Relaxed structures: Cu3Sn

The amount of Ag in Cu3Sn was varied, by putting it in place of one Cu atom (site 1 of 2) in cells of 32, 16 and 8 atoms. In each cell the atoms and the lattice relaxed.

Cu3Sn (Pmmn), relaxed in LDA (CP2K):
{"group": "Pmmn", "origin": 2, "cell": {"a": 4.204, "b": 5.407, "c": 4.764}, "sites": [["Cu", "2b", 0.25, 0.75, 0.294], ["Cu", "4e", 0.25, 0.0037, 0.8462], ["Sn", "2a", 0.25, 0.25, 0.346]]}

Ag substituting for Cu (site 1 of 2) in Cu3Sn (Pmmn), 4.17% Ag, relaxed in PBEsol (VASP):
{"group": "Imm2", "cell": {"a": 8.59, "b": 10.976, "c": 9.538}, "sites": [["Ag", "2a", 0, 0, 0.0996], ["Cu", "2a", 0, 0, 0.5986], ["Cu", "2b", 0, 0.5, 0.0992], ["Cu", "2b", 0, 0.5, 0.6032], ["Cu", "4d", 0, 0.1254, 0.8272], ["Cu", "4d", 0, 0.1324, 0.3322], ["Cu", "4d", 0, 0.3721, 0.326], ["Cu", "4d", 0, 0.3732, 0.8283], ["Cu", "8e", 0.2464, 0.371, 0.6732], ["Cu", "8e", 0.2488, 0.1222, 0.6716], ["Cu", "8e", 0.2492, 0.2486, 0.9013], ["Sn", "4c", 0.2433, 0.5, 0.4187], ["Sn", "4c", 0.2489, 0, 0.4183], ["Sn", "4d", 0, 0.2497, 0.5793], ["Sn", "4d", 0, 0.2552, 0.0776]]}

Ag substituting for Cu (site 1 of 2) in Cu3Sn (Pmmn), 8.33% Ag, relaxed in PBEsol (VASP):
{"group": "Fmm2", "cell": {"a": 8.588, "b": 11.09, "c": 9.568}, "sites": [["Ag", "4a", 0, 0, 0.0975], ["Cu", "4a", 0, 0, 0.6043], ["Cu", "8b", 0.25, 0.25, 0.4027], ["Cu", "8c", 0, 0.1234, 0.83], ["Cu", "8c", 0, 0.1378, 0.3271], ["Cu", "16e", 0.2464, 0.1278, 0.673], ["Sn", "8c", 0, 0.2456, 0.578], ["Sn", "8d", 0.2396, 0, 0.4152]]}

Ag substituting for Cu (site 1 of 2) in Cu3Sn (Pmmn), 16.7% Ag, relaxed in PBEsol (VASP):
8
Lattice="-4.3137 0 0 0 0 -4.7742 0 -5.6841 0" pbc="T T T"
Cu 0 -4.154 -4.045
Cu 0 -1.53 -4.045
Ag -2.157 0 -3.336
Sn -2.157 -2.842 -3.138
Cu 0 -2.842 -1.507
Sn 0 0 -1.479
Cu -2.157 -4.159 -0.773
Cu -2.157 -1.525 -0.773

Ag substituting for Cu (site 1 of 2) in Cu3Sn (Pmmn), 16.7% Ag, relaxed in LDA (CP2K):
8
Lattice="-4.2597 0 0 0 0 -4.753 0 -5.652 0" pbc="T T T"
Cu 0 -4.125 -4.037
Cu 0 -1.527 -4.037
Ag -2.13 0 -3.33
Sn -2.13 -2.826 -3.115
Cu 0 -2.826 -1.492
Sn 0 0 -1.469
Cu -2.13 -4.13 -0.766
Cu -2.13 -1.522 -0.766
